Relaxed structures: SrCa2Ag9

One point defect at a time was put into SrCa2Ag9: Ca-on-Ag antisite (site 1 of 3); Ca interstitial. The perfect cell has 36 atoms. Its lattice was held, and the atoms relaxed.

SrCa2Ag9 (C2/m), relaxed in r2SCAN:
{"group": "C2/m", "cell": {"a": 9.905, "b": 5.719, "c": 9.796, "beta": 109.7}, "sites": [["Ag", "2d", 0, 0.5, 0.5], ["Ag", "4i", 0.0854, 0.5, 0.2527], ["Ag", "4i", 0.1673, 0.5, 0.001], ["Ag", "8j", 0.1663, 0.2482, 0.7471], ["Ca", "4i", 0.1428, 0, 0.4285], ["Sr", "2a", 0, 0, 0]]}

SrCa2Ag9 (C2/m), relaxed in PBEsol:
{"group": "C2/m", "cell": {"a": 9.769, "b": 5.64, "c": 9.712, "beta": 109.59}, "sites": [["Ag", "2d", 0, 0.5, 0.5], ["Ag", "4i", 0.0851, 0.5, 0.2523], ["Ag", "4i", 0.1673, 0.5, 0.0011], ["Ag", "8j", 0.1664, 0.2484, 0.7475], ["Ca", "4i", 0.1423, 0, 0.4272], ["Sr", "2a", 0, 0, 0]]}

A neutral Ca-on-Ag antisite (site 1 of 3) in SrCa2Ag9 (C2/m), 36-atom cell, relaxed in r2SCAN:
{"group": "C2/m", "cell": {"a": 9.905, "b": 17.156, "c": 9.796, "beta": 109.7}, "sites": [["Ag", "4h", 0, 0.1662, 0.5], ["Ag", "4i", 0.0853, 0.5, 0.2444], ["Ag", "4i", 0.1732, 0.5, 0.9991], ["Ag", "8j", 0.0863, 0.1659, 0.2538], ["Ag", "8j", 0.1626, 0.1701, 0.9981], ["Ag", "8j", 0.1661, 0.2507, 0.7463], ["Ag", "8j", 0.167, 0.0831, 0.7486], ["Ag", "8j", 0.1694, 0.4138, 0.7528], ["Ca", "2d", 0, 0.5, 0.5], ["Ca", "4i", 0.1312, 0, 0.4238], ["Ca", "8j", 0.146, 0.3283, 0.423], ["Sr", "2a", 0, 0, 0], ["Sr", "4g", 0, 0.3358, 0]]}

A neutral Ca-on-Ag antisite (site 1 of 3) in SrCa2Ag9 (C2/m), 36-atom cell, relaxed in PBEsol:
{"group": "C2/m", "cell": {"a": 9.769, "b": 16.92, "c": 9.712, "beta": 109.59}, "sites": [["Ag", "4h", 0, 0.1663, 0.5], ["Ag", "4i", 0.0841, 0.5, 0.2438], ["Ag", "4i", 0.1736, 0.5, 0.0002], ["Ag", "8j", 0.0861, 0.1657, 0.2534], ["Ag", "8j", 0.1629, 0.1701, 0.9983], ["Ag", "8j", 0.1656, 0.251, 0.7465], ["Ag", "8j", 0.1675, 0.0833, 0.7485], ["Ag", "8j", 0.1696, 0.4144, 0.7535], ["Ca", "2d", 0, 0.5, 0.5], ["Ca", "4i", 0.1305, 0, 0.4222], ["Ca", "8j", 0.1456, 0.3283, 0.4216], ["Sr", "2a", 0, 0, 0], ["Sr", "4g", 0, 0.3358, 0]]}

A neutral Ca interstitial in SrCa2Ag9 (C2/m), 36-atom cell, relaxed in r2SCAN:
37
Lattice="0 -3.3017 9.2232 0 9.9052 0 -8.5782 -4.9526 0" pbc="T T T"
Sr 0 -0.057 1.422
Ag 0 4.884 2.047
Ag -4.299 -2.472 2.171
Ag -7.034 2.293 2.231
Ag -4.279 2.481 2.171
Ag -1.544 7.246 2.231
Ag -7.067 -2.44 2.398
Ag -2.966 0.008 2.385
Ag -1.511 2.513 2.398
Ag -5.612 4.96 2.385
Ca -5.665 -0.053 3.911
Ca -2.913 4.9 3.911
Ca 0 0.069 4.511
Ag -2.819 -1.67 4.551
Ag -5.759 3.283 4.551
Ag 0 3.272 4.562
Ca 0 6.513 4.639
Ca -5.658 -3.296 5.234
Ca -2.92 1.656 5.234
Ag -2.91 -3.34 6.737
Ag -7.095 -0.869 6.729
Ag -5.669 1.612 6.737
Ag -1.483 4.084 6.729
Ag -7.069 -5.713 6.884
Ag -4.299 -0.861 6.923
Ag -1.51 -0.76 6.884
Ag -4.28 4.091 6.923
Ag 0 1.664 7.067
Ca 0 6.599 7.677
Ag -5.92 0.138 9.117
Ag 0 3.615 9.137
Ag -2.658 5.09 9.117
Sr -5.725 -3.331 9.165
Ag -2.661 -1.837 9.212
Ag 0 -0.366 9.195
Sr -2.853 1.622 9.165
Ag -5.917 3.115 9.212

A neutral Ca interstitial in SrCa2Ag9 (C2/m), 36-atom cell, relaxed in PBEsol:
37
Lattice="0 -3.2562 9.1501 0 9.7685 0 -8.4598 -4.8843 0" pbc="T T T"
Sr 0 -0.034 1.381
Ag 0 4.823 2.05
Ag -4.231 -2.446 2.156
Ag -6.965 2.292 2.231
Ag -4.229 2.438 2.156
Ag -1.495 7.176 2.231
Ag -6.972 -2.407 2.368
Ag -2.912 0.004 2.355
Ag -1.488 2.478 2.368
Ag -5.548 4.889 2.355
Ca -5.586 -0.05 3.87
Ca -2.874 4.834 3.87
Ca 0 0.055 4.429
Ag -2.794 -1.649 4.518
Ag -5.665 3.235 4.518
Ag 0 3.225 4.525
Ca 0 6.42 4.643
Ca -5.583 -3.253 5.2
Ca -2.877 1.632 5.2
Ag -2.865 -3.295 6.695
Ag -6.998 -0.861 6.686
Ag -5.594 1.589 6.695
Ag -1.461 4.024 6.686
Ag -6.991 -5.651 6.815
Ag -1.469 -0.767 6.815
Ag -4.233 -0.846 6.869
Ag -4.227 4.039 6.869
Ag 0 1.634 6.988
Ca 0 6.492 7.636
Sr -5.65 -3.283 9.094
Ag -2.638 -1.796 9.135
Ag 0 -0.334 9.116
Ag -5.828 0.122 9.05
Sr -2.81 1.602 9.094
Ag -5.822 3.089 9.135
Ag 0 3.541 9.07
Ag -2.632 5.007 9.05
